Relaxed structures: Ba2MgBi2

Films of Ba2MgBi2 with (100) faces were cut to different thicknesses. Each has the bulk's composition, and bare surfaces. Indices refer to the conventional cell of the ordered crystal (Cmc21). The in-plane lattice was held at the bulk's, and all atoms relaxed.

Ba2MgBi2 (Cmc21), relaxed in HSE06:
{"group": "Cmc2_1", "cell": {"a": 5.002, "b": 18.683, "c": 8.642}, "sites": [["Ba", "4a", 0, 0.0328, 0.5003], ["Ba", "4a", 0, 0.2056, 0.831], ["Bi", "4a", 0, 0.1679, 0.2272], ["Bi", "4a", 0, 0.4372, 0.2947], ["Mg", "4a", 0, 0.4084, 0.6483]]}

The (100) surface of Ba2MgBi2 (Cmc21), 5.0 Å film, relaxed in HSE06:
20
Lattice="8.641 0 0 0 18.6835 0 0 0 15.4848" pbc="T T F"
Ba 3.965 7.529 4.01
Ba 8.286 11.154 4.01
Bi 6.977 8.252 5.198
Bi 2.657 10.432 5.198
Bi 2.158 5.487 5.965
Mg 1.079 8.138 6.041
Mg 5.399 10.546 6.041
Bi 6.479 13.196 5.965
Ba 7.436 5.062 6.482
Ba 3.115 13.621 6.482
Ba 3.115 4.28 9.003
Ba 7.436 14.404 9.003
Mg 5.399 1.204 9.444
Mg 1.079 17.479 9.444
Bi 6.479 3.854 9.52
Bi 2.158 14.829 9.52
Bi 2.657 1.09 10.287
Bi 6.977 17.594 10.287
Ba 8.286 1.812 11.475
Ba 3.965 16.871 11.475

The (100) surface of Ba2MgBi2 (Cmc21), 5.0 Å film, relaxed in PBEsol:
20
Lattice="8.4888 0 0 0 18.4635 0 0 0 15.4848" pbc="T T F"
Ba 3.885 7.489 4.08
Ba 8.129 10.975 4.08
Bi 6.837 8.134 5.356
Bi 2.592 10.33 5.356
Bi 2.154 5.364 5.969
Bi 6.398 13.099 5.969
Mg 1.075 8.003 6.178
Mg 5.319 10.461 6.178
Ba 7.284 4.928 6.446
Ba 3.04 13.536 6.446
Ba 3.04 4.304 9.039
Ba 7.284 14.16 9.039
Mg 5.319 1.229 9.307
Mg 1.075 17.234 9.307
Bi 6.398 3.868 9.516
Bi 2.154 14.596 9.516
Bi 2.592 1.098 10.129
Bi 6.837 17.366 10.129
Ba 8.129 1.743 11.404
Ba 3.885 16.721 11.404

The (100) surface of Ba2MgBi2 (Cmc21), 5.0 Å film, relaxed in r2SCAN:
20
Lattice="8.6395 0 0 0 18.7495 0 0 0 15.4848" pbc="T T F"
Ba 3.966 7.559 3.996
Ba 8.286 11.191 3.996
Bi 6.973 8.285 5.215
Bi 2.654 10.464 5.215
Bi 2.169 5.525 5.982
Mg 1.075 8.168 6.044
Mg 5.395 10.582 6.044
Bi 6.489 13.225 5.982
Ba 7.428 5.071 6.463
Ba 3.109 13.679 6.463
Ba 3.109 4.304 9.022
Ba 7.428 14.445 9.022
Mg 5.395 1.207 9.441
Mg 1.075 17.542 9.441
Bi 6.489 3.85 9.503
Bi 2.169 14.899 9.503
Bi 2.654 1.089 10.27
Bi 6.973 17.66 10.27
Ba 8.286 1.816 11.488
Ba 3.966 16.934 11.488

The (100) surface of Ba2MgBi2 (Cmc21), 7.5 Å film, relaxed in HSE06:
30
Lattice="8.641 0 0 0 18.6835 0 0 0 17.9697" pbc="T T F"
Bi 1.917 6.584 6.315
Bi 6.238 12.1 6.315
Mg 5.339 1.156 6.447
Bi 2.458 1.331 6.403
Bi 6.778 17.352 6.403
Mg 1.019 17.528 6.447
Ba 4.405 8.909 6.624
Ba 0.085 9.775 6.624
Ba 7.524 5.128 6.705
Ba 3.204 13.556 6.705
Ba 8.542 0.678 8.985
Bi 6.158 2.999 8.985
Ba 2.883 3.862 8.985
Mg 1.423 7.458 8.985
Bi 6.873 7.913 8.985
Bi 2.552 10.77 8.985
Mg 5.743 11.225 8.985
Ba 7.203 14.822 8.985
Bi 1.837 15.685 8.985
Ba 4.222 18.005 8.985
Ba 7.524 5.128 11.265
Ba 4.405 8.909 11.346
Ba 0.085 9.775 11.346
Ba 3.204 13.556 11.265
Mg 5.339 1.156 11.522
Mg 1.019 17.528 11.522
Bi 2.458 1.331 11.567
Bi 6.778 17.352 11.567
Bi 1.917 6.584 11.655
Bi 6.238 12.1 11.655

The (100) surface of Ba2MgBi2 (Cmc21), 7.5 Å film, relaxed in PBEsol:
30
Lattice="8.4888 0 0 0 18.4635 0 0 0 17.9697" pbc="T T F"
Bi 1.939 6.482 6.333
Bi 6.183 11.982 6.333
Bi 2.32 1.35 6.445
Bi 6.565 17.113 6.445
Mg 5.209 1.198 6.463
Mg 0.964 17.265 6.463
Ba 4.391 8.809 6.607
Ba 0.147 9.655 6.607
Ba 7.408 5.047 6.723
Ba 3.163 13.417 6.723
Ba 8.349 0.642 8.985
Bi 6.005 2.965 8.985
Ba 2.774 3.856 8.985
Mg 1.481 7.427 8.985
Bi 6.806 7.83 8.985
Bi 2.561 10.633 8.985
Mg 5.725 11.036 8.985
Ba 7.018 14.607 8.985
Bi 1.761 15.498 8.985
Ba 4.104 17.822 8.985
Ba 7.408 5.047 11.247
Ba 3.163 13.417 11.247
Ba 4.391 8.809 11.363
Ba 0.147 9.655 11.363
Mg 5.209 1.198 11.507
Bi 2.32 1.35 11.524
Bi 6.565 17.113 11.524
Mg 0.964 17.265 11.507
Bi 1.939 6.482 11.636
Bi 6.183 11.982 11.636

The (100) surface of Ba2MgBi2 (Cmc21), 7.5 Å film, relaxed in r2SCAN:
30
Lattice="8.6395 0 0 0 18.7495 0 0 0 17.9697" pbc="T T F"
Bi 1.932 6.593 6.325
Bi 6.252 12.156 6.325
Mg 5.328 1.17 6.439
Bi 2.449 1.322 6.411
Bi 6.769 17.428 6.411
Mg 1.009 17.579 6.439
Ba 4.416 8.939 6.616
Ba 0.096 9.811 6.616
Ba 7.516 5.138 6.688
Ba 3.196 13.612 6.688
Ba 8.543 0.686 8.985
Bi 6.155 3.01 8.985
Ba 2.873 3.871 8.985
Mg 1.419 7.479 8.985
Bi 6.881 7.94 8.985
Bi 2.562 10.809 8.985
Mg 5.739 11.27 8.985
Ba 7.193 14.879 8.985
Bi 1.835 15.739 8.985
Ba 4.224 18.063 8.985
Ba 7.516 5.138 11.281
Ba 3.196 13.612 11.281
Ba 4.416 8.939 11.354
Ba 0.096 9.811 11.354
Mg 5.328 1.17 11.531
Mg 1.009 17.579 11.531
Bi 2.449 1.322 11.558
Bi 1.932 6.593 11.644
Bi 6.252 12.156 11.644
Bi 6.769 17.428 11.558

The (100) surface of Ba2MgBi2 (Cmc21), 9.9 Å film, relaxed in HSE06:
40
Lattice="8.641 0 0 0 18.6835 0 0 0 20.4545" pbc="T T F"
Bi 1.952 6.507 6.257
Bi 6.272 12.176 6.257
Ba 4.409 8.899 6.389
Ba 0.089 9.784 6.389
Bi 2.469 1.223 6.639
Bi 6.789 17.461 6.639
Mg 5.361 1.254 6.722
Mg 1.041 17.43 6.722
Ba 7.488 5.268 6.814
Ba 3.167 13.416 6.814
Ba 2.876 3.965 8.752
Mg 1.34 7.615 8.844
Bi 6.86 8.08 8.765
Bi 2.54 10.603 8.765
Mg 5.66 11.068 8.844
Ba 7.197 14.719 8.752
Bi 6.195 3.088 9.054
Bi 1.875 15.596 9.054
Ba 8.601 0.698 9.2
Ba 4.28 17.986 9.2
Ba 4.28 8.644 11.254
Ba 8.601 10.039 11.254
Bi 1.875 6.254 11.4
Bi 6.195 12.429 11.4
Mg 5.66 1.726 11.61
Mg 1.34 16.957 11.61
Bi 2.54 1.262 11.689
Ba 7.197 5.377 11.703
Ba 2.876 13.307 11.703
Bi 6.86 17.422 11.689
Ba 3.167 4.074 13.64
Ba 7.488 14.609 13.64
Mg 1.041 8.088 13.733
Mg 5.361 10.595 13.733
Bi 6.789 8.119 13.816
Bi 2.469 10.565 13.816
Ba 0.089 0.443 14.066
Ba 4.409 18.241 14.066
Bi 6.272 2.834 14.198
Bi 1.952 15.849 14.198

The (100) surface of Ba2MgBi2 (Cmc21), 9.9 Å film, relaxed in PBEsol:
40
Lattice="8.4888 0 0 0 18.4635 0 0 0 20.4545" pbc="T T F"
Bi 1.949 6.409 6.284
Bi 6.193 12.054 6.284
Ba 4.354 8.808 6.413
Ba 0.109 9.655 6.413
Bi 2.385 1.239 6.669
Mg 5.274 1.285 6.727
Mg 1.029 17.178 6.727
Bi 6.629 17.224 6.669
Ba 7.333 5.21 6.81
Ba 3.088 13.253 6.81
Ba 2.798 3.924 8.785
Bi 6.736 7.968 8.792
Bi 2.492 10.496 8.792
Ba 7.042 14.54 8.785
Mg 1.337 7.529 8.859
Mg 5.581 10.935 8.859
Bi 6.098 3.07 9.058
Bi 1.854 15.393 9.058
Ba 8.451 0.669 9.193
Ba 4.207 17.794 9.193
Ba 4.207 8.562 11.261
Ba 8.451 9.901 11.261
Bi 1.854 6.162 11.397
Bi 6.098 12.302 11.397
Mg 5.581 1.703 11.595
Mg 1.337 16.76 11.595
Bi 2.492 1.264 11.663
Ba 7.042 5.308 11.669
Ba 2.798 13.155 11.669
Bi 6.736 17.2 11.663
Ba 3.088 4.021 13.645
Ba 7.333 14.442 13.645
Mg 1.029 7.947 13.727
Mg 5.274 10.517 13.727
Bi 6.629 7.993 13.785
Bi 2.385 10.471 13.785
Ba 0.109 0.423 14.042
Ba 4.354 18.04 14.042
Bi 6.193 2.822 14.17
Bi 1.949 15.641 14.17

The (100) surface of Ba2MgBi2 (Cmc21), 9.9 Å film, relaxed in r2SCAN:
40
Lattice="8.6395 0 0 0 18.7495 0 0 0 20.4545" pbc="T T F"
Bi 1.961 6.517 6.268
Bi 6.281 12.233 6.268
Ba 4.412 8.93 6.376
Ba 0.092 9.82 6.376
Bi 2.474 1.213 6.645
Bi 6.794 17.537 6.645
Mg 5.364 1.266 6.719
Mg 1.045 17.483 6.719
Ba 7.466 5.283 6.786
Ba 3.147 13.466 6.786
Ba 2.866 3.968 8.753
Mg 1.332 7.632 8.846
Bi 6.861 8.11 8.756
Bi 2.542 10.64 8.756
Mg 5.652 11.117 8.846
Ba 7.186 14.781 8.753
Bi 6.2 3.103 9.052
Bi 1.88 15.646 9.052
Ba 8.605 0.708 9.204
Ba 4.286 18.042 9.204
Ba 4.286 8.667 11.251
Ba 8.605 10.083 11.251
Bi 1.88 6.271 11.403
Bi 6.2 12.478 11.403
Mg 5.652 1.742 11.609
Mg 1.332 17.007 11.609
Bi 2.542 1.265 11.698
Ba 7.186 5.407 11.702
Ba 2.866 13.343 11.702
Bi 6.861 17.484 11.698
Ba 3.147 4.091 13.668
Mg 1.045 8.108 13.735
Mg 5.364 10.641 13.735
Ba 7.466 14.658 13.668
Bi 6.794 8.162 13.809
Bi 2.474 10.588 13.809
Ba 0.092 0.445 14.079
Ba 4.412 18.304 14.079
Bi 6.281 2.858 14.187
Bi 1.961 15.891 14.187
